LiCuAl10O16 (P2/m)

This crystal was built from LiAl5O8 (Pmna; itself made from LiGa5O8 by substitution) by replacing 50% of the Li by Cu in an ordered pattern.

We optimised the atoms and lattice with plane-wave PBEsol in our DFT code, keeping the symmetry. We then ran the hybrid HSEsol (VASP) and local-orbital PBE+U (SIESTA; U = 4.5 eV on Cu 3d) on the result.

Computing times, on virtual CPUs of a shared Intel Xeon (Granite Rapids) server
Method | k-points | One run
PBEsol (our DFT code) | 4×4×3 | 2.8 min on 1 CPU
PBE+U (SIESTA) | 4×4×3 | not given
mBJ (VASP) | 4×4×3 | not given
HSEsol (VASP) | 2×2×2 | not given
One run is the wall time to compute the 28-atom cell from scratch, at fixed geometry with those k-points, plus any analysis of its bands, orbitals and charges, which differs between methods.

data_LiCuAl10O16
_symmetry_space_group_name_H-M 'P2/m'
_symmetry_Int_Tables_number 10
_cell_length_a 5.633
_cell_length_b 5.67
_cell_length_c 7.952
_cell_angle_alpha 90
_cell_angle_beta 90.09
_cell_angle_gamma 90
loop_
_atom_site_label
_atom_site_fract_x
_atom_site_fract_y
_atom_site_fract_z
Cu1 0.5 0.5 0
Li1 0.5 0 0.5
O1 0.0144 0 0.7398
O2 0.7745 0.2525 0.0146
O3 0.5204 0.5 0.2764
O4 0.2327 0.2379 0.5119
O5 0.0123 0.5 0.7578
O6 0.5147 0 0.2387
Al1 0.2429 0 0.1192
Al2 0 0 0.5
Al3 0.7378 0.249 0.252
Al4 0.2451 0.5 0.3877
Al5 0 0.5 0

Li has 6 O at 2.02 to 2.08 Å; Cu has 6 O at 2.09 to 2.20 Å.

Property | Method and value
Band gap (eV) | PBEsol gives 0.54, HSEsol gives 2.59, PBE+U gives 1.33
Formation energy (eV/atom) | PBEsol gives −2.845
Volume per atom (Å³) | PBEsol gives 9.07
Bulk modulus (GPa) | PBEsol gives 209
Harmonic-mean electron mass (m_e) | PBEsol gives 0.379, PBE+U gives 0.378
Shear modulus (GPa) | PBEsol gives 108

In PBEsol the gap is direct; the valence edge is mainly Cu d and O p; the conduction edge is mainly Al s and O s.

At 0 K, PBEsol finds no imaginary vibration at the zone centre.